Relaxed structures: AlV3O6

A uniaxial stress strained AlV3O6 along [0001]. Positive strain is tensile. The atoms and the rest of the lattice relaxed, so that the only stress is the imposed one.

AlV3O6 (R3), -1.2% uniaxial strain along [0001], spin-polarized, relaxed in PBE (VASP):
{"group": "R3", "cell": {"a": 4.989, "c": 13.644}, "sites": [["Al", "3a", 0, 0, 0.3492], ["O", "9b", 0.0255, 0.3411, 0.4149], ["O", "9b", 0.0338, 0.6712, 0.9196], ["V", "3a", 0, 0, 0.149], ["V", "3a", 0, 0, 0.6513], ["V", "3a", 0, 0, 0.8471]]}

AlV3O6 (R3), +1.2% uniaxial strain along [0001], spin-polarized, relaxed in PBE (VASP):
{"group": "R3", "cell": {"a": 4.952, "c": 13.976}, "sites": [["Al", "3a", 0, 0, 0.3485], ["O", "9b", 0.0247, 0.3415, 0.4146], ["O", "9b", 0.0324, 0.671, 0.9196], ["V", "3a", 0, 0, 0.1505], ["V", "3a", 0, 0, 0.6521], ["V", "3a", 0, 0, 0.8463]]}

AlV3O6 (R3), +2.4% uniaxial strain along [0001], spin-polarized, relaxed in PBE (VASP):
{"group": "R3", "cell": {"a": 4.934, "c": 14.142}, "sites": [["Al", "3a", 0, 0, 0.3483], ["O", "9b", 0.0244, 0.3418, 0.4144], ["O", "9b", 0.0318, 0.6709, 0.9197], ["V", "3a", 0, 0, 0.1511], ["V", "3a", 0, 0, 0.6525], ["V", "3a", 0, 0, 0.846]]}

AlV3O6 (R3), +2.4% uniaxial strain along [0001], other dimensions held, spin-polarized, relaxed in PBE (VASP):
{"group": "R3", "cell": {"a": 4.971, "c": 14.142}, "sites": [["Al", "3a", 0, 0, 0.6513], ["O", "9b", 0.0038, 0.6987, 0.7471], ["O", "9b", 0.009, 0.3583, 0.9189], ["V", "3a", 0, 0, 0.1537], ["V", "3a", 0, 0, 0.3477], ["V", "3a", 0, 0, 0.849]]}
